Relaxed structures: Y2Sc5N7

One point defect at a time was put into Y2Sc5N7: N vacancy (site 1 of 4); Sc vacancy (site 3 of 3). The perfect cell has 42 atoms. Its lattice was held, and the atoms relaxed.

A neutral Sc vacancy (site 3 of 3) in Y2Sc5N7 (R-3m), 42-atom cell, spin-polarized, relaxed in PBEsol (VASP):
{"group": "C2/m", "cell": {"a": 5.617, "b": 9.729, "c": 18.624, "beta": 95.77}, "sites": [["N", "2d", 0, 0.5, 0.5], ["N", "4h", 0, 0.1668, 0.5], ["N", "4i", 0.0687, 0, 0.2056], ["N", "4i", 0.1156, 0.5, 0.9269], ["N", "4i", 0.2122, 0, 0.6375], ["N", "8j", 0.0696, 0.3333, 0.2087], ["N", "8j", 0.1555, 0.1799, 0.9269], ["N", "8j", 0.2126, 0.3335, 0.6376], ["Sc", "4g", 0, 0.3334, 0], ["Sc", "4i", 0.1434, 0, 0.4306], ["Sc", "4i", 0.2197, 0.5, 0.1341], ["Sc", "8j", 0.1437, 0.3333, 0.4308], ["Sc", "8j", 0.2074, 0.1626, 0.1342], ["Y", "4i", 0.0707, 0.5, 0.7172], ["Y", "8j", 0.0731, 0.1674, 0.7172]]}
